Relaxed structures: Fe3B

Biaxial strain was applied to Fe3B in the (100) plane. Positive strain is tensile. The atoms and the rest of the lattice relaxed, so that the only stress is the imposed one.

Fe3B (I-42m), spin-polarized, relaxed in HSE06 (doubtful):
{"group": "I-42m", "cell": {"a": 8.766, "c": 4.307}, "sites": [["B", "8g", 0, 0.2917, 0.5], ["Fe", "8f", 0, 0.3584, 0], ["Fe", "8i", 0.0948, 0.0948, 0.2445], ["Fe", "8i", 0.1991, 0.1991, 0.7388]]}

Fe3B (I-42m), -1.2% biaxial strain in the (100) plane, spin-polarized, relaxed in PBEsol:
{"group": "I222", "cell": {"a": 4.095, "b": 8.328, "c": 8.52}, "sites": [["B", "4g", 0, 0.2082, 0], ["B", "4j", 0, 0.5, 0.2919], ["Fe", "4h", 0, 0.3578, 0.5], ["Fe", "4i", 0, 0, 0.1417], ["Fe", "8k", 0.2342, 0.2988, 0.1994], ["Fe", "8k", 0.2456, 0.0928, 0.4063]]}

Fe3B (I-42m), -1.2% biaxial strain in the (100) plane, spin-polarized, relaxed in HSE06 (doubtful):
{"group": "I222", "cell": {"a": 4.255, "b": 8.663, "c": 8.9}, "sites": [["B", "4g", 0, 0.2081, 0], ["B", "4j", 0, 0.5, 0.2914], ["Fe", "4h", 0, 0.3592, 0.5], ["Fe", "4i", 0, 0, 0.1414], ["Fe", "8k", 0.2386, 0.2998, 0.1982], ["Fe", "8k", 0.2446, 0.0947, 0.4055]]}

Fe3B (I-42m), -2.4% biaxial strain in the (100) plane, spin-polarized, relaxed in PBEsol:
{"group": "I222", "cell": {"a": 4.045, "b": 8.227, "c": 8.62}, "sites": [["B", "4g", 0, 0.2082, 0], ["B", "4j", 0, 0.5, 0.292], ["Fe", "4h", 0, 0.3577, 0.5], ["Fe", "4i", 0, 0, 0.1412], ["Fe", "8k", 0.2349, 0.2978, 0.1984], ["Fe", "8k", 0.2456, 0.0922, 0.4058]]}

Fe3B (I-42m), -2.4% biaxial strain in the (100) plane, spin-polarized, relaxed in HSE06 (doubtful):
{"group": "I222", "cell": {"a": 4.203, "b": 8.557, "c": 9.041}, "sites": [["B", "4g", 0, 0.208, 0], ["B", "4j", 0, 0.5, 0.2916], ["Fe", "4h", 0, 0.3597, 0.5], ["Fe", "4i", 0, 0, 0.1411], ["Fe", "8k", 0.2384, 0.2984, 0.1972], ["Fe", "8k", 0.245, 0.0946, 0.4058]]}

Fe3B (I-42m), -3.6% biaxial strain in the (100) plane, spin-polarized, relaxed in PBEsol:
{"group": "I222", "cell": {"a": 3.995, "b": 8.126, "c": 8.735}, "sites": [["B", "4g", 0, 0.2082, 0], ["B", "4j", 0, 0.5, 0.2922], ["Fe", "4h", 0, 0.3577, 0.5], ["Fe", "4i", 0, 0, 0.1407], ["Fe", "8k", 0.2358, 0.2965, 0.1971], ["Fe", "8k", 0.2455, 0.0915, 0.4051]]}

Fe3B (I-42m), -3.6% biaxial strain in the (100) plane, spin-polarized, relaxed in HSE06 (doubtful):
{"group": "I222", "cell": {"a": 4.151, "b": 8.452, "c": 9.172}, "sites": [["B", "4g", 0, 0.2082, 0], ["B", "4j", 0, 0.5, 0.2919], ["Fe", "4h", 0, 0.3596, 0.5], ["Fe", "4i", 0, 0, 0.1405], ["Fe", "8k", 0.2387, 0.2972, 0.1964], ["Fe", "8k", 0.2456, 0.0944, 0.4057]]}

Fe3B (I-42m), -3.6% biaxial strain in the (100) plane, other dimensions held, spin-polarized, relaxed in PBEsol:
{"group": "I222", "cell": {"a": 3.995, "b": 8.126, "c": 8.429}, "sites": [["B", "4g", 0, 0.2075, 0], ["B", "4j", 0, 0.5, 0.2926], ["Fe", "4h", 0, 0.3572, 0.5], ["Fe", "4i", 0, 0, 0.1422], ["Fe", "8k", 0.234, 0.2975, 0.1991], ["Fe", "8k", 0.2445, 0.0925, 0.4058]]}

Fe3B (I-42m), -3.6% biaxial strain in the (100) plane, other dimensions held, spin-polarized, relaxed in HSE06 (doubtful):
{"group": "I222", "cell": {"a": 4.151, "b": 8.452, "c": 8.768}, "sites": [["B", "4g", 0, 0.2076, 0], ["B", "4j", 0, 0.5, 0.2918], ["Fe", "4h", 0, 0.3605, 0.5], ["Fe", "4i", 0, 0, 0.1419], ["Fe", "8k", 0.2393, 0.2982, 0.1985], ["Fe", "8k", 0.2447, 0.0943, 0.4061]]}
